Relaxed structures: LaCu2GeSi

In LaCu2GeSi, one Si atom in 5 was replaced by As, Sb or Bi. All runs used one cell of 25 atoms, in which the atoms and the lattice relaxed.

As substituting for Si in LaCu2GeSi (I4mm), 1 in 5, relaxed in r2SCAN:
{"group": "I4", "cell": {"a": 9.364, "c": 10.073}, "sites": [["As", "2a", 0, 0, 0.9724], ["Cu", "4b", 0, 0.5, 0.3556], ["Cu", "8c", 0.1037, 0.2026, 0.3564], ["Cu", "8c", 0.1063, 0.2108, 0.8501], ["Ge", "2a", 0, 0, 0.234], ["Ge", "8c", 0.0991, 0.6991, 0.7211], ["La", "2a", 0, 0, 0.6025], ["La", "8c", 0.0996, 0.7015, 0.1003], ["Si", "8c", 0.0958, 0.7005, 0.4753]]}

As substituting for Si in LaCu2GeSi (I4mm), 1 in 5, relaxed in PBEsol:
{"group": "I4", "cell": {"a": 9.265, "c": 9.997}, "sites": [["As", "2a", 0, 0, 0.9731], ["Cu", "4b", 0, 0.5, 0.3552], ["Cu", "8c", 0.1036, 0.2031, 0.356], ["Cu", "8c", 0.1052, 0.2083, 0.8508], ["Ge", "2a", 0, 0, 0.234], ["Ge", "8c", 0.0988, 0.6992, 0.7213], ["La", "2a", 0, 0, 0.6013], ["La", "8c", 0.0996, 0.7015, 0.1005], ["Si", "8c", 0.0964, 0.7004, 0.475]]}

As substituting for Si in LaCu2GeSi (I4mm), 1 in 5, relaxed in HSE06:
{"group": "I4", "cell": {"a": 9.374, "c": 10.122}, "sites": [["As", "2a", 0, 0, 0.9765], ["Cu", "4b", 0, 0.5, 0.355], ["Cu", "8c", 0.1029, 0.2025, 0.3555], ["Cu", "8c", 0.1048, 0.2084, 0.8508], ["Ge", "2a", 0, 0, 0.2313], ["Ge", "8c", 0.0994, 0.6992, 0.7197], ["La", "2a", 0, 0, 0.6013], ["La", "8c", 0.0999, 0.701, 0.1003], ["Si", "8c", 0.0966, 0.7004, 0.4771]]}

Sb substituting for Si in LaCu2GeSi (I4mm), 1 in 5, relaxed in r2SCAN:
{"group": "I4", "cell": {"a": 9.426, "c": 10.136}, "sites": [["Cu", "4b", 0, 0.5, 0.3563], ["Cu", "8c", 0.1059, 0.2017, 0.3583], ["Cu", "8c", 0.1119, 0.2231, 0.8454], ["Ge", "2a", 0, 0, 0.239], ["Ge", "8c", 0.1001, 0.6981, 0.7213], ["La", "2a", 0, 0, 0.6052], ["La", "8c", 0.1004, 0.699, 0.1012], ["Sb", "2a", 0, 0, 0.964], ["Si", "8c", 0.0924, 0.7012, 0.4769]]}

Sb substituting for Si in LaCu2GeSi (I4mm), 1 in 5, relaxed in PBEsol:
{"group": "I4", "cell": {"a": 9.329, "c": 10.054}, "sites": [["Cu", "4b", 0, 0.5, 0.356], ["Cu", "8c", 0.1058, 0.2017, 0.3579], ["Cu", "8c", 0.1115, 0.2221, 0.8457], ["Ge", "2a", 0, 0, 0.2385], ["Ge", "8c", 0.1, 0.6981, 0.7219], ["La", "2a", 0, 0, 0.6048], ["La", "8c", 0.1004, 0.6991, 0.101], ["Sb", "2a", 0, 0, 0.9637], ["Si", "8c", 0.0923, 0.7013, 0.477]]}

Sb substituting for Si in LaCu2GeSi (I4mm), 1 in 5, relaxed in HSE06:
{"group": "I4", "cell": {"a": 9.437, "c": 10.183}, "sites": [["Cu", "4b", 0, 0.5, 0.3557], ["Cu", "8c", 0.1047, 0.2019, 0.3574], ["Cu", "8c", 0.1104, 0.2204, 0.8462], ["Ge", "2a", 0, 0, 0.2366], ["Ge", "8c", 0.1003, 0.6982, 0.7199], ["La", "2a", 0, 0, 0.6044], ["La", "8c", 0.1007, 0.6985, 0.1012], ["Sb", "2a", 0, 0, 0.9676], ["Si", "8c", 0.0936, 0.7011, 0.4786]]}

Bi substituting for Si in LaCu2GeSi (I4mm), 1 in 5, relaxed in r2SCAN:
{"group": "I4", "cell": {"a": 9.456, "c": 10.171}, "sites": [["Bi", "2a", 0, 0, 0.9608], ["Cu", "4b", 0, 0.5, 0.3568], ["Cu", "8c", 0.1068, 0.2014, 0.3595], ["Cu", "8c", 0.115, 0.23, 0.8422], ["Ge", "2a", 0, 0, 0.2423], ["Ge", "8c", 0.1004, 0.698, 0.7219], ["La", "2a", 0, 0, 0.6051], ["La", "8c", 0.1004, 0.6983, 0.1011], ["Si", "8c", 0.0908, 0.7015, 0.4781]]}

Bi substituting for Si in LaCu2GeSi (I4mm), 1 in 5, relaxed in PBEsol:
{"group": "I4", "cell": {"a": 9.361, "c": 10.087}, "sites": [["Bi", "2a", 0, 0, 0.9602], ["Cu", "4b", 0, 0.5, 0.3565], ["Cu", "8c", 0.1067, 0.2015, 0.3591], ["Cu", "8c", 0.1145, 0.2292, 0.8425], ["Ge", "2a", 0, 0, 0.2419], ["Ge", "8c", 0.1004, 0.698, 0.7225], ["La", "2a", 0, 0, 0.6048], ["La", "8c", 0.1004, 0.6984, 0.1009], ["Si", "8c", 0.0906, 0.7017, 0.4783]]}

Bi substituting for Si in LaCu2GeSi (I4mm), 1 in 5, relaxed in HSE06:
{"group": "I4", "cell": {"a": 9.466, "c": 10.216}, "sites": [["Bi", "2a", 0, 0, 0.9639], ["Cu", "4b", 0, 0.5, 0.3562], ["Cu", "8c", 0.1054, 0.2017, 0.3585], ["Cu", "8c", 0.1135, 0.2271, 0.8433], ["Ge", "2a", 0, 0, 0.2396], ["Ge", "8c", 0.1006, 0.6981, 0.7204], ["La", "2a", 0, 0, 0.6045], ["La", "8c", 0.1008, 0.6978, 0.1011], ["Si", "8c", 0.0921, 0.7015, 0.4798]]}
